Crystal record: TiFeSb4 (I422)

The starting structure is that of TiSb2 (I4/mcm), with half of the Ti replaced by Fe in one ordered arrangement.

Method
We optimised the atoms and lattice with plane-wave PBE in Quantum ESPRESSO, keeping the symmetry. For comparison we relaxed it with the machine-learned potential SevenNet-l3i5.

Computing times, on virtual CPUs of a shared server
Method | k-points | One run
PBE (Quantum ESPRESSO) | 9×9×9 | 4.5 min on 8 CPUs
SevenNet-l3i5 | n/a | under 1 s on 1 CPU
One run is the wall time to compute the 6-atom cell from scratch, at fixed geometry with those k-points, plus any analysis of its bands, orbitals and charges, which differs between methods.

The density of states is a broadened average over interpolated bands, and can be 20% or more from the value at the Fermi level itself. Bulk TiFeSb4 was computed with parallel spins. At its relaxed geometry under PBE, the lower of two antiparallel starts ends within 15 meV per magnetic atom, so the true order is left open.

Structure
data_TiFeSb4
_symmetry_space_group_name_H-M 'I422'
_symmetry_Int_Tables_number 97
_cell_length_a 6.647
_cell_length_b 6.647
_cell_length_c 5.748
_cell_angle_alpha 90
_cell_angle_beta 90
_cell_angle_gamma 90
loop_
_atom_site_label
_atom_site_fract_x
_atom_site_fract_y
_atom_site_fract_z
Ti1 0 0 0.5
Fe1 0 0 0
Sb1 0.342 0.158 0.25

Stability
At 0 K, SevenNet-l3i5 finds it unstable, with imaginary vibration at the zone centre (down to 140i cm⁻¹).

Properties
Property | Method and value
Formation energy (eV/atom) | PBE gives −0.120, SevenNet-l3i5 gives −0.110
Spin moment per atom (μB) | PBE gives 0.37
Volume per atom (Å³) | PBE gives 21.17, SevenNet-l3i5 gives 20.28
Density of states at E_F (states/eV per atom) | PBE gives 0.69

It has no band gap in PBE, and the states at the Fermi level are mainly Fe d and Ti d.